Relaxed structures: La2O2Te

In La2O2Te, every La atom was replaced by Y or Bi. Each began in the structure of La2O2Te, and the atoms and the lattice relaxed within its symmetry.

La2O2Te (I4/mmm), relaxed in LAK (VASP):
{"group": "I4/mmm", "cell": {"a": 4.18, "c": 13.36}, "sites": [["La", "4e", 0, 0, 0.3399], ["O", "4d", 0, 0.5, 0.25], ["Te", "2a", 0, 0, 0]]}

Y2O2Te (I4/mmm), relaxed in r2SCAN (VASP):
{"group": "I4/mmm", "cell": {"a": 3.925, "c": 12.46}, "sites": [["O", "4d", 0, 0.5, 0.25], ["Te", "2a", 0, 0, 0], ["Y", "4e", 0, 0, 0.3368]]}

Y2O2Te (I4/mmm), relaxed in LAK (VASP):
{"group": "I4/mmm", "cell": {"a": 3.963, "c": 12.627}, "sites": [["O", "4d", 0, 0.5, 0.25], ["Te", "2a", 0, 0, 0], ["Y", "4e", 0, 0, 0.3363]]}

Bi2O2Te (I4/mmm), relaxed in LAK (VASP):
{"group": "I4/mmm", "cell": {"a": 4.044, "c": 13.118}, "sites": [["Bi", "4e", 0, 0, 0.3437], ["O", "4d", 0, 0.5, 0.25], ["Te", "2a", 0, 0, 0]]}

Y2O2Te (I4/mmm), held on the lattice of La2O2Te, relaxed in r2SCAN (VASP):
{"group": "I4/mmm", "cell": {"a": 4.128, "c": 13.144}, "sites": [["O", "4d", 0, 0.5, 0.25], ["Te", "2a", 0, 0, 0], ["Y", "4e", 0, 0, 0.3288]]}

Y2O2Te (I4/mmm), held on the lattice of La2O2Te, relaxed in PBEsol (VASP):
{"group": "I4/mmm", "cell": {"a": 4.082, "c": 12.953}, "sites": [["O", "4d", 0, 0.5, 0.25], ["Te", "2a", 0, 0, 0], ["Y", "4e", 0, 0, 0.3298]]}

Y2O2Te (I4/mmm), held on the lattice of La2O2Te, relaxed in LDA (GPAW):
{"group": "I4/mmm", "cell": {"a": 4.052, "c": 12.834}, "sites": [["O", "4d", 0, 0.5, 0.25], ["Te", "2a", 0, 0, 0], ["Y", "4e", 0, 0, 0.3294]]}

Y2O2Te (I4/mmm), held on the lattice of La2O2Te, relaxed in LAK (VASP):
{"group": "I4/mmm", "cell": {"a": 4.18, "c": 13.355}, "sites": [["O", "4d", 0, 0.5, 0.25], ["Te", "2a", 0, 0, 0], ["Y", "4e", 0, 0, 0.3279]]}
